Cs4ClBr3 (Cmmm)

This crystal was modelled from Tl4ClBr3 (Cmmm; itself made from TlBr by substitution) by replacing Tl by Cs.

We optimised the atoms and lattice with plane-wave PBE in GPAW, keeping the symmetry. We then ran the hybrid HSE06@PBE (GPAW) on the result. For comparison we relaxed it with the machine-learned potential PET-MAD-S 1.6.

Computing times, on virtual CPUs of a shared server
Method | k-points | One run
PBE (GPAW) | 4×4×7 | 4.8 min on 2 CPUs
HSE06@PBE (GPAW) | 2×2×4 | 4.2 min on 2 CPUs
PET-MAD-S 1.6 | n/a | under 1 s on 1 CPU
One run is the wall time to compute the 8-atom cell from scratch, at fixed geometry with those k-points, plus any analysis of its bands, orbitals and charges, which differs between methods.

The formation energy's elemental references include the Br2 molecule.

The crystal is orthorhombic (Cmmm). Its primitive cell in POSCAR format:
Cs4ClBr3
1.0
4.3489 -8.6947 0
4.3489 8.6947 0
0 0 4.3461
Cl Br Cs
1 3 4
Direct
0 0 0.5
0.7494 0.2506 0.5
0.2506 0.7494 0.5
0.5 0.5 0.5
0.8782 0.6323 0
0.3677 0.1218 0
0.6323 0.8782 0
0.1218 0.3677 0

Cs has 6 Br at 3.77 to 3.81 and 2 Cl at 3.72 Å.

Property | Method and value
Band gap (eV) | PBE gives 4.34, HSE06@PBE gives 5.44
Formation energy (eV/atom) | PBE gives −1.876, PET-MAD-S 1.6 gives −2.166
Volume per atom (Å³) | PBE gives 41.08, PET-MAD-S 1.6 gives 39.10
Bulk modulus (GPa) | PET-MAD-S 1.6 gives 14
Harmonic-mean electron mass (m_e) | PBE gives 0.332

In PBE the gap is nearly direct; the valence edge is mainly Br p. mBJ in the program VASP has no result, as it failed a test of convergence.

At 0 K, PET-MAD-S 1.6 finds no imaginary vibration in a supercell of 32 atoms.